Relaxed structures: Ti4Co5Cu

Films of Ti4Co5Cu were cut with (110) or (101) faces. Each has the bulk's composition, and bare surfaces. Indices refer to the conventional cell of the ordered crystal (P4/mmm). On the cubic axes of the simpler crystal in which Ti and Cu aren't told apart, (110) is of the type {110} and (101) is of the type {510}. The in-plane lattice was held at the bulk's, and all atoms relaxed.

Ti4Co5Cu (P4/mmm), relaxed in r2SCAN:
{"group": "P4/mmm", "cell": {"a": 2.984, "c": 13.916}, "sites": [["Co", "1c", 0.5, 0.5, 0], ["Co", "2h", 0.5, 0.5, 0.2034], ["Co", "2h", 0.5, 0.5, 0.4024], ["Cu", "1b", 0, 0, 0.5], ["Ti", "2g", 0, 0, 0.104], ["Ti", "2g", 0, 0, 0.3139]]}

Ti4Co5Cu (P4/mmm), relaxed in PBEsol:
{"group": "P4/mmm", "cell": {"a": 2.969, "c": 13.834}, "sites": [["Co", "1c", 0.5, 0.5, 0], ["Co", "2h", 0.5, 0.5, 0.2037], ["Co", "2h", 0.5, 0.5, 0.4025], ["Cu", "1b", 0, 0, 0.5], ["Ti", "2g", 0, 0, 0.104], ["Ti", "2g", 0, 0, 0.3137]]}

The (110) surface of Ti4Co5Cu (P4/mmm), 8.4 Å film, relaxed in r2SCAN:
40
Lattice="13.9148 0 0 0 4.2201 0 0 0 19.2822" pbc="T T F"
Cu 6.957 2.11 6.274
Ti 1.456 2.11 6.434
Ti 4.368 2.11 6.379
Ti 9.547 2.11 6.379
Ti 12.458 2.11 6.434
Co 0 0 6.728
Co 2.858 0 6.713
Co 5.721 0 6.749
Co 8.194 0 6.749
Co 11.057 0 6.713
Co 5.616 2.11 8.383
Co 8.299 2.11 8.383
Co 2.837 2.11 8.535
Co 11.077 2.11 8.535
Ti 1.462 0 8.578
Ti 4.387 0 8.591
Ti 9.528 0 8.591
Ti 12.453 0 8.578
Co 0 2.11 8.561
Cu 6.957 0 8.876
Cu 6.957 2.11 10.406
Co 0 0 10.721
Co 2.837 0 10.747
Co 11.077 0 10.747
Ti 1.462 2.11 10.704
Ti 4.387 2.11 10.691
Ti 9.528 2.11 10.691
Ti 12.453 2.11 10.704
Co 5.616 0 10.899
Co 8.299 0 10.899
Co 5.721 2.11 12.533
Co 8.194 2.11 12.533
Co 0 2.11 12.554
Co 2.858 2.11 12.57
Co 11.057 2.11 12.57
Ti 1.456 0 12.848
Ti 12.458 0 12.848
Ti 4.368 0 12.903
Ti 9.547 0 12.903
Cu 6.957 0 13.008

The (110) surface of Ti4Co5Cu (P4/mmm), 8.4 Å film, relaxed in PBEsol:
40
Lattice="13.8325 0 0 0 4.1989 0 0 0 19.2822" pbc="T T F"
Cu 6.916 2.099 6.266
Ti 4.348 2.099 6.393
Ti 9.485 2.099 6.393
Ti 1.448 2.099 6.466
Ti 12.384 2.099 6.466
Co 0 0 6.739
Co 2.843 0 6.721
Co 10.99 0 6.721
Co 5.678 0 6.755
Co 8.154 0 6.755
Co 5.583 2.099 8.374
Co 8.25 2.099 8.374
Co 2.824 2.099 8.525
Co 11.009 2.099 8.525
Ti 1.455 0 8.591
Ti 4.359 0 8.603
Ti 9.473 0 8.603
Ti 12.377 0 8.591
Co 0 2.099 8.551
Cu 6.916 0 8.881
Cu 6.916 2.099 10.401
Co 0 0 10.732
Ti 1.455 2.099 10.691
Ti 4.359 2.099 10.679
Ti 9.473 2.099 10.679
Ti 12.377 2.099 10.691
Co 2.824 0 10.757
Co 11.009 0 10.757
Co 5.583 0 10.908
Co 8.25 0 10.908
Co 0 2.099 12.543
Co 5.678 2.099 12.527
Co 8.154 2.099 12.527
Co 2.843 2.099 12.561
Co 10.99 2.099 12.561
Ti 1.448 0 12.816
Ti 12.384 0 12.816
Ti 4.348 0 12.889
Ti 9.485 0 12.889
Cu 6.916 0 13.016

The (101) surface of Ti4Co5Cu (P4/mmm), 8.7 Å film, spin-polarized, relaxed in r2SCAN (doubtful):
30
Lattice="14.2312 0 0 0 2.9841 0 0 0 21.1232" pbc="T T F"
Co 8.519 1.492 6.384
Ti 1.213 0 6.651
Co 11.075 1.492 7.1
Ti 4.23 0 7.204
Cu 6.814 0 7.43
Co 14.057 1.492 7.812
Ti 9.345 0 8.075
Co 2.519 1.492 8.256
Ti 12.205 0 8.63
Co 5.243 1.492 8.701
Co 7.679 1.492 9.303
Ti 0.803 0 9.538
Co 10.452 1.492 9.898
Ti 3.685 0 10.115
Cu 6.185 0 10.562
Co 13.3 1.492 10.562
Ti 8.685 0 11.008
Co 1.917 1.492 11.225
Ti 11.567 0 11.585
Co 4.69 1.492 11.821
Co 7.127 1.492 12.422
Ti 0.165 0 12.493
Co 9.85 1.492 12.867
Ti 3.024 0 13.048
Co 12.543 1.492 13.311
Cu 5.556 0 13.693
Ti 8.14 0 13.919
Co 1.295 1.492 14.024
Ti 11.156 0 14.472
Co 3.85 1.492 14.739

The (101) surface of Ti4Co5Cu (P4/mmm), 8.7 Å film, spin-polarized, relaxed in PBEsol:
30
Lattice="14.1475 0 0 0 2.9691 0 0 0 21.1232" pbc="T T F"
Co 8.545 1.485 6.59
Ti 1.173 0 6.716
Co 11.122 1.485 7.175
Ti 4.204 0 7.266
Cu 6.772 0 7.508
Co 14.028 1.485 7.862
Ti 9.345 0 8.113
Co 2.497 1.485 8.279
Ti 12.171 0 8.626
Co 5.167 1.485 8.727
Co 7.706 1.485 9.33
Ti 0.813 0 9.586
Co 10.444 1.485 9.908
Ti 3.656 0 10.124
Cu 6.148 0 10.562
Co 13.222 1.485 10.562
Ti 8.64 0 10.999
Co 1.853 1.485 11.215
Ti 11.484 0 11.538
Co 4.59 1.485 11.793
Co 7.13 1.485 12.397
Ti 0.126 0 12.497
Co 9.799 1.485 12.844
Ti 2.952 0 13.01
Co 12.416 1.485 13.261
Cu 5.525 0 13.615
Ti 8.093 0 13.858
Co 1.175 1.485 13.948
Ti 11.124 0 14.407
Co 3.752 1.485 14.533
